Crystal record: GeNbCSn (P3m1)

GeNbCSn was built from GeSiCSn (P3m1; itself made from SiGe by substitution) by replacing Si by Nb.

Method
The geometry is from PBEsol (VASP, 520 eV cutoff) under symmetry constraints. Single-point runs followed with r2SCAN+rVV10 (VASP). Values from the machine-learned potential PET-MAD-S 1.6 follow a separate relaxation.

Computing times, on virtual CPUs of a shared server
Method | k-points | One run
PBEsol (VASP) | 11×11×6 | 1.7 min on 1 CPU
r2SCAN+rVV10 (VASP) | 11×11×6 | 5 min on 1 CPU
PET-MAD-S 1.6 | n/a | under 1 s on 1 CPU
One run is the wall time to compute the 4-atom cell from scratch, at fixed geometry with those k-points, plus any analysis of its bands, orbitals and charges, which differs between methods.

The cell's proportions changed by 35% as it relaxed. A machine-learned potential finds that this structure, once disturbed, distorts and gains at least 63 meV per atom. The density of states is a broadened average over interpolated bands, and can be 20% or more from the value at the Fermi level itself. The formation energy's elemental references include diamond-cubic C.

Properties
Method | Formation energy (eV/atom) | Volume per atom (Å³) | Bulk modulus (GPa) | Density of states within 0.4 eV of E_F (states/eV per atom)
PBEsol | 0.635 | 18.17 | n/a | 0.66
PET-MAD-S 1.6 | 0.597 | 18.98 | 88 | n/a
r2SCAN+rVV10 | n/a | n/a | n/a | 0.60

It has no band gap in PBEsol, and the states at the Fermi level are mainly Nb d.

Stability
At 0 K, PET-MAD-S 1.6 finds it unstable, with imaginary vibration in a supercell of 64 atoms (down to 110i cm⁻¹). In PBEsol it is unstable against its elements.

Structure
The crystal is trigonal (P3m1). Its primitive cell in fractional coordinates:
a, b, c = 3.342, 3.342, 7.513 Å; α, β, γ = 90°, 90°, 120°
C 0.6667 0.3333 0.0193
Nb 0.6667 0.3333 0.2878
Ge 0 0 0.5433
Sn 0 0 0.8996